Relaxed structures: ReCoSi2

Films of ReCoSi2 with (001) faces were cut to different thicknesses. Each has the bulk's composition, and bare surfaces. The in-plane lattice was held at the bulk's, and all atoms relaxed.

The (001) surface of ReCoSi2 (P21), 4.7 Å film, relaxed in PBEsol (VASP):
8
Lattice="4.5523 0 0 0 4.6431 0 0 0 16.4857" pbc="T T F"
Re 0.711 1.756 6.679
Si 1.552 4.08 6.775
Si 2.992 1.897 7.56
Co 3.849 4.211 7.615
Co 1.573 0.349 8.87
Si 0.716 2.664 8.926
Si 3.828 0.48 9.711
Re 2.987 2.805 9.807

The (001) surface of ReCoSi2 (P21), 9.3 Å film, relaxed in PBEsol (VASP):
16
Lattice="4.5523 0 0 0 4.6431 0 0 0 21.1421" pbc="T T F"
Re 0.712 1.722 6.678
Si 1.541 4.055 6.778
Si 3.001 1.847 7.523
Co 3.823 4.114 7.68
Si 0.709 2.707 8.833
Co 1.666 0.408 8.94
Si 3.86 0.336 9.752
Re 2.898 2.757 9.967
Re 0.621 1.763 11.175
Si 1.584 4.184 11.39
Co 3.942 4.111 12.202
Si 2.985 1.812 12.309
Co 1.547 0.406 13.462
Si 0.725 2.672 13.619
Si 3.817 0.464 14.364
Re 2.988 2.798 14.464

The (001) surface of ReCoSi2 (P21), 14.0 Å film, relaxed in PBEsol (VASP):
24
Lattice="4.5523 0 0 0 4.6431 0 0 0 25.7985" pbc="T T F"
Re 0.703 1.728 6.676
Si 1.535 4.062 6.78
Si 2.992 1.852 7.517
Co 3.814 4.109 7.674
Si 0.719 2.71 8.835
Co 1.669 0.417 8.94
Si 3.861 0.335 9.737
Re 2.902 2.766 9.974
Re 0.617 1.752 11.174
Si 1.573 4.182 11.384
Si 2.994 1.8 12.285
Co 3.934 4.067 12.274
Co 1.658 0.411 13.525
Si 0.718 2.678 13.514
Si 3.849 0.297 14.414
Re 2.894 2.726 14.624
Re 0.626 1.713 15.825
Si 1.585 4.143 16.061
Co 3.946 4.061 16.858
Si 2.995 1.769 16.964
Co 1.538 0.369 18.125
Si 0.716 2.626 18.282
Si 3.811 0.416 19.019
Re 2.979 2.751 19.123
